Cs3RbAu2As2 (Pm)

Cs3RbAu2As2 was built from Cs3RbAu2Sb2 (Pm) by replacing Sb by As.

Method
r2SCAN: meta-GGA DFT (our DFT code), gave the structure
HSE06: hybrid DFT (our DFT code), at the r2SCAN geometry
PBEsol: plane-wave DFT (our DFT code), relaxed for itself
MACE-MPA-0: machine-learned potential, relaxed for itself

Computing times, on virtual CPUs of a shared AMD EPYC server
Method | k-points | One run
r2SCAN (our DFT code) | 4×4×4 | 1.7 min on 1 CPU
PBEsol (our DFT code) | 4×4×4 | 41 s on 1 CPU
r2SCAN+SOC (our DFT code) | 4×4×4 | 1.9 min on 2 CPUs
revM11 (VASP) | 2×2×2 | not given
HSE06 (our DFT code) | 2×2×2 | 54 s on 1 CPU
MACE-MPA-0 | n/a | under 1 s on 1 CPU
One run is the wall time to compute the 8-atom cell from scratch, at fixed geometry with those k-points, plus any analysis of its bands, orbitals and charges, which differs between methods.

Structure
The crystal is monoclinic (Pm). Its primitive cell in POSCAR format:
Cs3RbAu2As2
1.0
6.5595 0 -0.0446
0 6.7498 0
-2.2683 0 6.5476
Rb As Cs Au
1 2 3 2
Direct
0.3104 0.5 0.345
0.2693 0 0.5878
0.7111 0.5 0.0854
0.0286 0 0.0025
0.6786 0 0.3354
0.9642 0.5 0.672
0.4968 0.2496 0.8326
0.4968 0.7504 0.8326

Stability
At 0 K, r2SCAN finds no imaginary vibration at the zone centre.

Properties
Property | r2SCAN | HSE06 | PBEsol | MACE-MPA-0
Band gap (eV) | 1.06 | 1.43 | 0.74 | n/a
Formation energy (eV/atom) | −0.617 | n/a | −0.477 | −0.485
Volume per atom (Å³) | 36.15 | n/a | 34.35 | 38.11
Bulk modulus (GPa) | n/a | n/a | 18 | 15
Harmonic-mean electron mass (m_e) | 0.427 | n/a | 0.385 | n/a
Harmonic-mean hole mass (m_e) | 1.16 | n/a | 1.03 | n/a
Shear modulus (GPa) | n/a | n/a | 7 | 4

In r2SCAN the gap is indirect. revM11 typically makes a semiconductor's gap 4.3 eV too wide. The hybrid revM11 in the program VASP disagrees on the band gap, giving 5.38 eV. Local-orbital PBEsol+D3(BJ) in the program SIESTA disagrees on the volume per atom, giving 30.90 Å³.